Relaxed structures: Ta

A uniaxial stress strained pure Ta along [111]. Positive strain is tensile. The atoms and the rest of the lattice relaxed, so that the only stress is the imposed one.

Ta (Im-3m), relaxed in AM05+SOC (VASP):
{"group": "Im-3m", "cell": {"a": 3.277}, "sites": [["Ta", "2a", 0, 0, 0]]}

Ta (Im-3m), relaxed in MS-PBEl (VASP):
{"group": "Im-3m", "cell": {"a": 3.287}, "sites": [["Ta", "2a", 0, 0, 0]]}

Ta (Im-3m), relaxed in HISS+SOC (our DFT code):
{"group": "Im-3m", "cell": {"a": 3.31}, "sites": [["Ta", "2a", 0, 0, 0]]}

Ta (Im-3m), -1.2% uniaxial strain along [111], relaxed in r2SCAN (our DFT code):
{"group": "R-3m", "cell": {"a": 4.697, "c": 2.83}, "sites": [["Ta", "3a", 0, 0, 0]]}

Ta (Im-3m), -1.2% uniaxial strain along [111], relaxed in PBEsol (our DFT code):
{"group": "R-3m", "cell": {"a": 4.662, "c": 2.808}, "sites": [["Ta", "3a", 0, 0, 0]]}

Ta (Im-3m), -1.2% uniaxial strain along [111], relaxed in AM05+SOC (VASP):
{"group": "R-3m", "cell": {"a": 4.654, "c": 2.804}, "sites": [["Ta", "3a", 0, 0, 0]]}

Ta (Im-3m), -1.2% uniaxial strain along [111], relaxed in MS-PBEl (VASP):
{"group": "R-3m", "cell": {"a": 4.67, "c": 2.813}, "sites": [["Ta", "3a", 0, 0, 0]]}

Ta (Im-3m), -1.2% uniaxial strain along [111], relaxed in r2SCAN+SOC (our DFT code):
{"group": "R-3m", "cell": {"a": 4.695, "c": 2.829}, "sites": [["Ta", "3a", 0, 0, 0]]}

Ta (Im-3m), -1.2% uniaxial strain along [111], relaxed in HSE06 (our DFT code):
{"group": "R-3m", "cell": {"a": 4.699, "c": 2.831}, "sites": [["Ta", "3a", 0, 0, 0]]}

Ta (Im-3m), -1.2% uniaxial strain along [111], relaxed in HISS+SOC (our DFT code):
{"group": "R-3m", "cell": {"a": 4.698, "c": 2.832}, "sites": [["Ta", "3a", 0, 0, 0]]}

Ta (Im-3m), +1.2% uniaxial strain along [111], relaxed in r2SCAN (our DFT code):
{"group": "R-3m", "cell": {"a": 4.658, "c": 2.898}, "sites": [["Ta", "3a", 0, 0, 0]]}

Ta (Im-3m), +1.2% uniaxial strain along [111], relaxed in PBEsol (our DFT code):
{"group": "R-3m", "cell": {"a": 4.623, "c": 2.877}, "sites": [["Ta", "3a", 0, 0, 0]]}

Ta (Im-3m), +1.2% uniaxial strain along [111], relaxed in AM05+SOC (VASP):
{"group": "R-3m", "cell": {"a": 4.615, "c": 2.872}, "sites": [["Ta", "3a", 0, 0, 0]]}

Ta (Im-3m), +1.2% uniaxial strain along [111], relaxed in MS-PBEl (VASP):
{"group": "R-3m", "cell": {"a": 4.629, "c": 2.881}, "sites": [["Ta", "3a", 0, 0, 0]]}

Ta (Im-3m), +1.2% uniaxial strain along [111], relaxed in r2SCAN+SOC (our DFT code):
{"group": "R-3m", "cell": {"a": 4.658, "c": 2.898}, "sites": [["Ta", "3a", 0, 0, 0]]}

Ta (Im-3m), +1.2% uniaxial strain along [111], relaxed in HSE06 (our DFT code):
{"group": "R-3m", "cell": {"a": 4.662, "c": 2.9}, "sites": [["Ta", "3a", 0, 0, 0]]}

Ta (Im-3m), +1.2% uniaxial strain along [111], relaxed in HISS+SOC (our DFT code):
{"group": "R-3m", "cell": {"a": 4.665, "c": 2.901}, "sites": [["Ta", "3a", 0, 0, 0]]}

Ta (Im-3m), +2.4% uniaxial strain along [111], relaxed in r2SCAN (our DFT code):
{"group": "R-3m", "cell": {"a": 4.64, "c": 2.933}, "sites": [["Ta", "3a", 0, 0, 0]]}

Ta (Im-3m), +2.4% uniaxial strain along [111], relaxed in PBEsol (our DFT code):
{"group": "R-3m", "cell": {"a": 4.604, "c": 2.911}, "sites": [["Ta", "3a", 0, 0, 0]]}

Ta (Im-3m), +2.4% uniaxial strain along [111], relaxed in AM05+SOC (VASP):
{"group": "R-3m", "cell": {"a": 4.597, "c": 2.906}, "sites": [["Ta", "3a", 0, 0, 0]]}

Ta (Im-3m), +2.4% uniaxial strain along [111], relaxed in MS-PBEl (VASP):
{"group": "R-3m", "cell": {"a": 4.611, "c": 2.915}, "sites": [["Ta", "3a", 0, 0, 0]]}

Ta (Im-3m), +2.4% uniaxial strain along [111], relaxed in r2SCAN+SOC (our DFT code):
{"group": "R-3m", "cell": {"a": 4.64, "c": 2.932}, "sites": [["Ta", "3a", 0, 0, 0]]}

Ta (Im-3m), +2.4% uniaxial strain along [111], relaxed in HSE06 (our DFT code):
{"group": "R-3m", "cell": {"a": 4.645, "c": 2.935}, "sites": [["Ta", "3a", 0, 0, 0]]}

Ta (Im-3m), +2.4% uniaxial strain along [111], relaxed in HISS+SOC (our DFT code):
{"group": "R-3m", "cell": {"a": 4.652, "c": 2.935}, "sites": [["Ta", "3a", 0, 0, 0]]}

Ta (Im-3m), +2.4% uniaxial strain along [111], other dimensions held, relaxed in r2SCAN (our DFT code):
{"group": "R-3m", "cell": {"a": 4.677, "c": 2.933}, "sites": [["Ta", "3a", 0, 0, 0]]}

Ta (Im-3m), +2.4% uniaxial strain along [111], other dimensions held, relaxed in PBEsol (our DFT code):
{"group": "R-3m", "cell": {"a": 4.642, "c": 2.911}, "sites": [["Ta", "3a", 0, 0, 0]]}

Ta (Im-3m), +2.4% uniaxial strain along [111], other dimensions held, relaxed in AM05+SOC (VASP):
{"group": "R-3m", "cell": {"a": 4.634, "c": 2.906}, "sites": [["Ta", "3a", 0, 0, 0]]}

Ta (Im-3m), +2.4% uniaxial strain along [111], other dimensions held, relaxed in MS-PBEl (VASP):
{"group": "R-3m", "cell": {"a": 4.649, "c": 2.915}, "sites": [["Ta", "3a", 0, 0, 0]]}

Ta (Im-3m), +2.4% uniaxial strain along [111], other dimensions held, relaxed in r2SCAN+SOC (our DFT code):
{"group": "R-3m", "cell": {"a": 4.676, "c": 2.932}, "sites": [["Ta", "3a", 0, 0, 0]]}

Ta (Im-3m), +2.4% uniaxial strain along [111], other dimensions held, relaxed in HSE06 (our DFT code):
{"group": "R-3m", "cell": {"a": 4.68, "c": 2.935}, "sites": [["Ta", "3a", 0, 0, 0]]}

Ta (Im-3m), +2.4% uniaxial strain along [111], other dimensions held, relaxed in HISS+SOC (our DFT code):
{"group": "R-3m", "cell": {"a": 4.681, "c": 2.935}, "sites": [["Ta", "3a", 0, 0, 0]]}
